Relaxed structures: CsCrTe2

One point defect at a time was put into CsCrTe2: Te-on-Cr antisite; Te vacancy. The perfect cell has 28 atoms. Its lattice was held, and the atoms relaxed.

A neutral Te-on-Cr antisite in CsCrTe2 (R-3m), 28-atom cell, spin-polarized, relaxed in r2SCAN:
{"group": "R-3", "cell": {"a": 11.131, "c": 25.802}, "sites": [["Cr", "18f", 0.0422, 0.2307, 0.6663], ["Cs", "3b", 0, 0, 0.5], ["Cs", "18f", 0.0564, 0.2376, 0.1634], ["Te", "3a", 0, 0, 0], ["Te", "6c", 0, 0, 0.2773], ["Te", "18f", 0.0481, 0.2379, 0.3896], ["Te", "18f", 0.0549, 0.2604, 0.9427]]}

A neutral Te-on-Cr antisite in CsCrTe2 (R-3m), 28-atom cell, spin-polarized, relaxed in PBEsol:
{"group": "R-3", "cell": {"a": 10.939, "c": 25.144}, "sites": [["Cr", "18f", 0.0421, 0.2305, 0.666], ["Cs", "3b", 0, 0, 0.5], ["Cs", "18f", 0.0577, 0.237, 0.1627], ["Te", "3a", 0, 0, 0], ["Te", "6c", 0, 0, 0.2777], ["Te", "18f", 0.0484, 0.2384, 0.3894], ["Te", "18f", 0.0562, 0.2645, 0.9429]]}

A neutral Te vacancy in CsCrTe2 (R-3m), 28-atom cell, spin-polarized, relaxed in r2SCAN:
{"group": "R3", "cell": {"a": 11.131, "c": 25.802}, "sites": [["Cr", "3a", 0, 0, 0.0714], ["Cr", "9b", 0.0434, 0.2381, 0.7374], ["Cr", "9b", 0.1283, 0.7178, 0.0754], ["Cs", "3a", 0, 0, 0.572], ["Cs", "9b", 0.0577, 0.2445, 0.2387], ["Cs", "9b", 0.1483, 0.7197, 0.5693], ["Te", "3a", 0, 0, 0.7917], ["Te", "9b", 0.0458, 0.2307, 0.457], ["Te", "9b", 0.051, 0.24, 0.0152], ["Te", "9b", 0.1394, 0.7109, 0.3491], ["Te", "9b", 0.1588, 0.7291, 0.7962]]}

A neutral Te vacancy in CsCrTe2 (R-3m), 28-atom cell, spin-polarized, relaxed in PBEsol:
{"group": "R3", "cell": {"a": 10.939, "c": 25.144}, "sites": [["Cr", "3a", 0, 0, 0.6426], ["Cr", "9b", 0.0435, 0.2379, 0.3088], ["Cr", "9b", 0.1285, 0.7179, 0.6469], ["Cs", "3a", 0, 0, 0.1438], ["Cs", "9b", 0.057, 0.2445, 0.8103], ["Cs", "9b", 0.1479, 0.7195, 0.1406], ["Te", "3a", 0, 0, 0.3628], ["Te", "9b", 0.0455, 0.2302, 0.0281], ["Te", "9b", 0.0507, 0.2394, 0.5871], ["Te", "9b", 0.1392, 0.7103, 0.9211], ["Te", "9b", 0.1578, 0.7278, 0.367]]}
